Relaxed structures: Ni6CuIn5

In Ni6CuIn5, one In atom in 15 (site 2 of 4) was replaced by Zn, Ga or Cd. All runs used one cell of 36 atoms, in which the atoms and the lattice relaxed.

Ni6CuIn5 (P-6m2), relaxed in BEEF-vdW (VASP):
{"group": "P-6m2", "cell": {"a": 5.268, "c": 8.671}, "sites": [["Cu", "1b", 0, 0, 0.5], ["In", "1a", 0, 0, 0], ["In", "1e", "2/3", "1/3", 0], ["In", "1f", "2/3", "1/3", 0.5], ["In", "2h", "1/3", "2/3", 0.2677], ["Ni", "6n", 0.3257, 0.1628, 0.2537]]}

Ni6CuIn5 (P-6m2), relaxed in r2SCAN+rVV10 (our DFT code):
{"group": "P-6m2", "cell": {"a": 5.141, "c": 8.46}, "sites": [["Cu", "1b", 0, 0, 0.5], ["In", "1a", 0, 0, 0], ["In", "1e", "2/3", "1/3", 0], ["In", "1f", "2/3", "1/3", 0.5], ["In", "2h", "1/3", "2/3", 0.2684], ["Ni", "6n", 0.3254, 0.1627, 0.2544]]}

Zn substituting for In (site 2 of 4) in Ni6CuIn5 (P-6m2), 1 in 15, relaxed in r2SCAN (our DFT code):
{"group": "P-62m", "cell": {"a": 8.923, "c": 8.439}, "sites": [["Cu", "1b", 0, 0, 0.5], ["Cu", "2d", "1/3", "2/3", 0.5], ["In", "2c", "1/3", "2/3", 0], ["In", "3f", 0, 0.6769, 0], ["In", "3g", 0, 0.6703, 0.5], ["In", "6i", 0, 0.3339, 0.2653], ["Ni", "6i", 0, 0.8417, 0.2508], ["Ni", "12l", 0.1702, 0.6677, 0.2539], ["Zn", "1a", 0, 0, 0]]}

Zn substituting for In (site 2 of 4) in Ni6CuIn5 (P-6m2), 1 in 15, relaxed in PBEsol (our DFT code):
{"group": "P-62m", "cell": {"a": 8.878, "c": 8.409}, "sites": [["Cu", "1b", 0, 0, 0.5], ["Cu", "2d", "1/3", "2/3", 0.5], ["In", "2c", "1/3", "2/3", 0], ["In", "3f", 0, 0.6768, 0], ["In", "3g", 0, 0.6704, 0.5], ["In", "6i", 0, 0.3338, 0.2669], ["Ni", "6i", 0, 0.8415, 0.2508], ["Ni", "12l", 0.1701, 0.6676, 0.2539], ["Zn", "1a", 0, 0, 0]]}

Zn substituting for In (site 2 of 4) in Ni6CuIn5 (P-6m2), 1 in 15, relaxed in BEEF-vdW (VASP):
{"group": "P-62m", "cell": {"a": 9.107, "c": 8.611}, "sites": [["Cu", "1b", 0, 0, 0.5], ["Cu", "2d", "1/3", "2/3", 0.5], ["In", "2c", "1/3", "2/3", 0], ["In", "3f", 0, 0.6766, 0], ["In", "3g", 0, 0.6702, 0.5], ["In", "6i", 0, 0.3339, 0.2643], ["Ni", "6i", 0, 0.8414, 0.2504], ["Ni", "12l", 0.17, 0.6677, 0.2534], ["Zn", "1a", 0, 0, 0]]}

Zn substituting for In (site 2 of 4) in Ni6CuIn5 (P-6m2), 1 in 15, relaxed in r2SCAN+rVV10 (our DFT code):
{"group": "P-62m", "cell": {"a": 8.885, "c": 8.402}, "sites": [["Cu", "1b", 0, 0, 0.5], ["Cu", "2d", "1/3", "2/3", 0.5], ["In", "2c", "1/3", "2/3", 0], ["In", "3f", 0, 0.6769, 0], ["In", "3g", 0, 0.6704, 0.5], ["In", "6i", 0, 0.3339, 0.2651], ["Ni", "6i", 0, 0.8416, 0.2508], ["Ni", "12l", 0.1702, 0.6677, 0.2539], ["Zn", "1a", 0, 0, 0]]}

Zn substituting for In (site 2 of 4) in Ni6CuIn5 (P-6m2), 1 in 15, relaxed in HSE06 (our DFT code):
{"group": "P-62m", "cell": {"a": 8.974, "c": 8.413}, "sites": [["Cu", "1b", 0, 0, 0.5], ["Cu", "2d", "1/3", "2/3", 0.5], ["In", "2c", "1/3", "2/3", 0], ["In", "3f", 0, 0.6765, 0], ["In", "3g", 0, 0.6691, 0.5], ["In", "6i", 0, 0.3338, 0.2634], ["Ni", "6i", 0, 0.8406, 0.25], ["Ni", "12l", 0.1693, 0.6678, 0.252], ["Zn", "1a", 0, 0, 0]]}

Ga substituting for In (site 2 of 4) in Ni6CuIn5 (P-6m2), 1 in 15, relaxed in r2SCAN (our DFT code):
{"group": "P-62m", "cell": {"a": 8.929, "c": 8.428}, "sites": [["Cu", "1b", 0, 0, 0.5], ["Cu", "2d", "1/3", "2/3", 0.5], ["Ga", "1a", 0, 0, 0], ["In", "2c", "1/3", "2/3", 0], ["In", "3f", 0, 0.6713, 0], ["In", "3g", 0, 0.6741, 0.5], ["In", "6i", 0, 0.3339, 0.2664], ["Ni", "6i", 0, 0.8414, 0.2462], ["Ni", "12l", 0.1705, 0.6675, 0.2547]]}

Ga substituting for In (site 2 of 4) in Ni6CuIn5 (P-6m2), 1 in 15, relaxed in PBEsol (our DFT code):
{"group": "P-62m", "cell": {"a": 8.885, "c": 8.397}, "sites": [["Cu", "1b", 0, 0, 0.5], ["Cu", "2d", "1/3", "2/3", 0.5], ["Ga", "1a", 0, 0, 0], ["In", "2c", "1/3", "2/3", 0], ["In", "3f", 0, 0.6709, 0], ["In", "3g", 0, 0.6739, 0.5], ["In", "6i", 0, 0.3339, 0.2674], ["Ni", "6i", 0, 0.841, 0.2464], ["Ni", "12l", 0.1703, 0.6674, 0.2548]]}

Ga substituting for In (site 2 of 4) in Ni6CuIn5 (P-6m2), 1 in 15, relaxed in BEEF-vdW (VASP):
{"group": "P-62m", "cell": {"a": 9.112, "c": 8.598}, "sites": [["Cu", "1b", 0, 0, 0.5], ["Cu", "2d", "1/3", "2/3", 0.5], ["Ga", "1a", 0, 0, 0], ["In", "2c", "1/3", "2/3", 0], ["In", "3f", 0, 0.6711, 0], ["In", "3g", 0, 0.6739, 0.5], ["In", "6i", 0, 0.3341, 0.2661], ["Ni", "6i", 0, 0.8413, 0.2455], ["Ni", "12l", 0.1703, 0.6676, 0.2541]]}

Ga substituting for In (site 2 of 4) in Ni6CuIn5 (P-6m2), 1 in 15, relaxed in r2SCAN+rVV10 (our DFT code):
{"group": "P-62m", "cell": {"a": 8.891, "c": 8.392}, "sites": [["Cu", "1b", 0, 0, 0.5], ["Cu", "2d", "1/3", "2/3", 0.5], ["Ga", "1a", 0, 0, 0], ["In", "2c", "1/3", "2/3", 0], ["In", "3f", 0, 0.6712, 0], ["In", "3g", 0, 0.6742, 0.5], ["In", "6i", 0, 0.3339, 0.2665], ["Ni", "6i", 0, 0.8412, 0.2463], ["Ni", "12l", 0.1704, 0.6675, 0.2548]]}

Ga substituting for In (site 2 of 4) in Ni6CuIn5 (P-6m2), 1 in 15, relaxed in HSE06 (our DFT code):
{"group": "P-62m", "cell": {"a": 8.972, "c": 8.413}, "sites": [["Cu", "1b", 0, 0, 0.5], ["Cu", "2d", "1/3", "2/3", 0.5], ["Ga", "1a", 0, 0, 0], ["In", "2c", "1/3", "2/3", 0], ["In", "3f", 0, 0.6708, 0], ["In", "3g", 0, 0.6736, 0.5], ["In", "6i", 0, 0.3341, 0.2653], ["Ni", "6i", 0, 0.8406, 0.2443], ["Ni", "12l", 0.1695, 0.6678, 0.2528]]}

Cd substituting for In (site 2 of 4) in Ni6CuIn5 (P-6m2), 1 in 15, relaxed in r2SCAN (our DFT code):
{"group": "P-62m", "cell": {"a": 8.934, "c": 8.504}, "sites": [["Cd", "1a", 0, 0, 0], ["Cu", "1b", 0, 0, 0.5], ["Cu", "2d", "1/3", "2/3", 0.5], ["In", "2c", "1/3", "2/3", 0], ["In", "3f", 0, 0.6716, 0], ["In", "3g", 0, 0.6637, 0.5], ["In", "6i", 0, 0.3333, 0.2664], ["Ni", "6i", 0, 0.838, 0.258], ["Ni", "12l", 0.1705, 0.667, 0.2536]]}

Cd substituting for In (site 2 of 4) in Ni6CuIn5 (P-6m2), 1 in 15, relaxed in PBEsol (our DFT code):
{"group": "P-62m", "cell": {"a": 8.888, "c": 8.471}, "sites": [["Cd", "1a", 0, 0, 0], ["Cu", "1b", 0, 0, 0.5], ["Cu", "2d", "1/3", "2/3", 0.5], ["In", "2c", "1/3", "2/3", 0], ["In", "3f", 0, 0.672, 0], ["In", "3g", 0, 0.6641, 0.5], ["In", "6i", 0, 0.3333, 0.2678], ["Ni", "6i", 0, 0.8379, 0.2577], ["Ni", "12l", 0.1703, 0.667, 0.2536]]}

Cd substituting for In (site 2 of 4) in Ni6CuIn5 (P-6m2), 1 in 15, relaxed in BEEF-vdW (VASP):
{"group": "P-62m", "cell": {"a": 9.121, "c": 8.677}, "sites": [["Cd", "1a", 0, 0, 0], ["Cu", "1b", 0, 0, 0.5], ["Cu", "2d", "1/3", "2/3", 0.5], ["In", "2c", "1/3", "2/3", 0], ["In", "3f", 0, 0.6716, 0], ["In", "3g", 0, 0.6635, 0.5], ["In", "6i", 0, 0.3333, 0.2665], ["Ni", "6i", 0, 0.8376, 0.2579], ["Ni", "12l", 0.1703, 0.667, 0.253]]}

Cd substituting for In (site 2 of 4) in Ni6CuIn5 (P-6m2), 1 in 15, relaxed in r2SCAN+rVV10 (our DFT code):
{"group": "P-62m", "cell": {"a": 8.897, "c": 8.465}, "sites": [["Cd", "1a", 0, 0, 0], ["Cu", "1b", 0, 0, 0.5], ["Cu", "2d", "1/3", "2/3", 0.5], ["In", "2c", "1/3", "2/3", 0], ["In", "3f", 0, 0.6717, 0], ["In", "3g", 0, 0.6638, 0.5], ["In", "6i", 0, 0.3333, 0.2665], ["Ni", "6i", 0, 0.838, 0.2579], ["Ni", "12l", 0.1704, 0.667, 0.2536]]}

Cd substituting for In (site 2 of 4) in Ni6CuIn5 (P-6m2), 1 in 15, relaxed in HSE06 (our DFT code):
{"group": "P-62m", "cell": {"a": 8.985, "c": 8.475}, "sites": [["Cd", "1a", 0, 0, 0], ["Cu", "1b", 0, 0, 0.5], ["Cu", "2d", "1/3", "2/3", 0.5], ["In", "2c", "1/3", "2/3", 0], ["In", "3f", 0, 0.6719, 0], ["In", "3g", 0, 0.6631, 0.5], ["In", "6i", 0, 0.3331, 0.2653], ["Ni", "6i", 0, 0.8367, 0.2569], ["Ni", "12l", 0.1695, 0.6669, 0.2517]]}
